Relaxed structures: Hf3CN2

In Hf3CN2, one C atom in 5 was replaced by B, P or Cl. All runs used one cell of 30 atoms, in which the atoms and the lattice relaxed.

Hf3CN2 (C2/m), relaxed in r2SCAN:
{"group": "C2/m", "cell": {"a": 5.585, "b": 9.7, "c": 3.228, "beta": 125.27}, "sites": [["C", "2d", 0, 0.5, 0.5], ["Hf", "2a", 0, 0, 0], ["Hf", "4g", 0, 0.3367, 0], ["N", "4h", 0, 0.1661, 0.5]]}

Hf3CN2 (C2/m), relaxed in PBEsol:
{"group": "C2/m", "cell": {"a": 5.554, "b": 9.638, "c": 3.21, "beta": 125.26}, "sites": [["C", "2d", 0, 0.5, 0.5], ["Hf", "2a", 0, 0, 0], ["Hf", "4g", 0, 0.3358, 0], ["N", "4h", 0, 0.166, 0.5]]}

B substituting for C in Hf3CN2 (C2/m), 1 in 5, relaxed in r2SCAN:
{"group": "C2/m", "cell": {"a": 10.738, "b": 9.722, "c": 7.925, "beta": 119.62}, "sites": [["B", "2d", 0, 0.5, 0.5], ["C", "4i", 0.0994, 0, 0.8991], ["C", "4i", 0.2005, 0.5, 0.2989], ["Hf", "2b", 0, 0.5, 0], ["Hf", "4g", 0, 0.1637, 0], ["Hf", "4i", 0.101, 0, 0.4009], ["Hf", "4i", 0.1997, 0.5, 0.801], ["Hf", "8j", 0.1007, 0.3352, 0.3996], ["Hf", "8j", 0.1995, 0.1637, 0.7992], ["N", "4h", 0, 0.1642, 0.5], ["N", "8j", 0.1007, 0.3331, 0.9023], ["N", "8j", 0.1988, 0.1659, 0.2982]]}

B substituting for C in Hf3CN2 (C2/m), 1 in 5, relaxed in PBEsol:
{"group": "C2/m", "cell": {"a": 10.68, "b": 9.661, "c": 7.879, "beta": 119.62}, "sites": [["B", "2d", 0, 0.5, 0.5], ["C", "4i", 0.0994, 0, 0.8991], ["C", "4i", 0.2004, 0.5, 0.2991], ["Hf", "2b", 0, 0.5, 0], ["Hf", "4g", 0, 0.1646, 0], ["Hf", "4i", 0.1007, 0, 0.4009], ["Hf", "4i", 0.2005, 0.5, 0.8021], ["Hf", "8j", 0.1009, 0.334, 0.3992], ["Hf", "8j", 0.1995, 0.1645, 0.7992], ["N", "4h", 0, 0.1646, 0.5], ["N", "8j", 0.1005, 0.3333, 0.9018], ["N", "8j", 0.1992, 0.1658, 0.2986]]}

P substituting for C in Hf3CN2 (C2/m), 1 in 5, relaxed in r2SCAN:
{"group": "C2/m", "cell": {"a": 10.81, "b": 9.777, "c": 7.993, "beta": 119.58}, "sites": [["C", "4i", 0.0965, 0, 0.8946], ["C", "4i", 0.2006, 0.5, 0.298], ["Hf", "2b", 0, 0.5, 0], ["Hf", "4g", 0, 0.1626, 0], ["Hf", "4i", 0.0998, 0, 0.4009], ["Hf", "4i", 0.2125, 0.5, 0.8167], ["Hf", "8j", 0.1053, 0.327, 0.3904], ["Hf", "8j", 0.1988, 0.1629, 0.7991], ["N", "4h", 0, 0.1649, 0.5], ["N", "8j", 0.1002, 0.3334, 0.9029], ["N", "8j", 0.2007, 0.1647, 0.2978], ["P", "2d", 0, 0.5, 0.5]]}

P substituting for C in Hf3CN2 (C2/m), 1 in 5, relaxed in PBEsol:
{"group": "C2/m", "cell": {"a": 10.747, "b": 9.712, "c": 7.95, "beta": 119.58}, "sites": [["C", "4i", 0.0963, 0, 0.8942], ["C", "4i", 0.2004, 0.5, 0.2982], ["Hf", "2b", 0, 0.5, 0], ["Hf", "4g", 0, 0.1636, 0], ["Hf", "4i", 0.1003, 0, 0.4012], ["Hf", "4i", 0.2124, 0.5, 0.8173], ["Hf", "8j", 0.105, 0.3258, 0.3906], ["Hf", "8j", 0.1987, 0.1642, 0.7992], ["N", "4h", 0, 0.1653, 0.5], ["N", "8j", 0.1002, 0.3334, 0.9027], ["N", "8j", 0.2012, 0.1644, 0.2978], ["P", "2d", 0, 0.5, 0.5]]}

Cl substituting for C in Hf3CN2 (C2/m), 1 in 5, relaxed in r2SCAN:
{"group": "C2/m", "cell": {"a": 10.823, "b": 9.743, "c": 7.998, "beta": 119.6}, "sites": [["C", "4i", 0.095, 0, 0.8923], ["C", "4i", 0.1985, 0.5, 0.2993], ["Cl", "2d", 0, 0.5, 0.5], ["Hf", "2b", 0, 0.5, 0], ["Hf", "4g", 0, 0.1651, 0], ["Hf", "4i", 0.1003, 0, 0.4], ["Hf", "4i", 0.2207, 0.5, 0.8282], ["Hf", "8j", 0.1104, 0.3197, 0.3865], ["Hf", "8j", 0.1976, 0.164, 0.7959], ["N", "4h", 0, 0.172, 0.5], ["N", "8j", 0.1003, 0.3359, 0.8989], ["N", "8j", 0.2053, 0.1615, 0.2982]]}

Cl substituting for C in Hf3CN2 (C2/m), 1 in 5, relaxed in PBEsol:
{"group": "C2/m", "cell": {"a": 10.75, "b": 9.684, "c": 7.951, "beta": 119.59}, "sites": [["C", "4i", 0.0951, 0, 0.8923], ["C", "4i", 0.1987, 0.5, 0.2994], ["Cl", "2d", 0, 0.5, 0.5], ["Hf", "2b", 0, 0.5, 0], ["Hf", "4g", 0, 0.1655, 0], ["Hf", "4i", 0.1006, 0, 0.4005], ["Hf", "4i", 0.2194, 0.5, 0.8265], ["Hf", "8j", 0.1093, 0.32, 0.3871], ["Hf", "8j", 0.1979, 0.1649, 0.797], ["N", "4h", 0, 0.171, 0.5], ["N", "8j", 0.1003, 0.3355, 0.8993], ["N", "8j", 0.2046, 0.162, 0.2984]]}
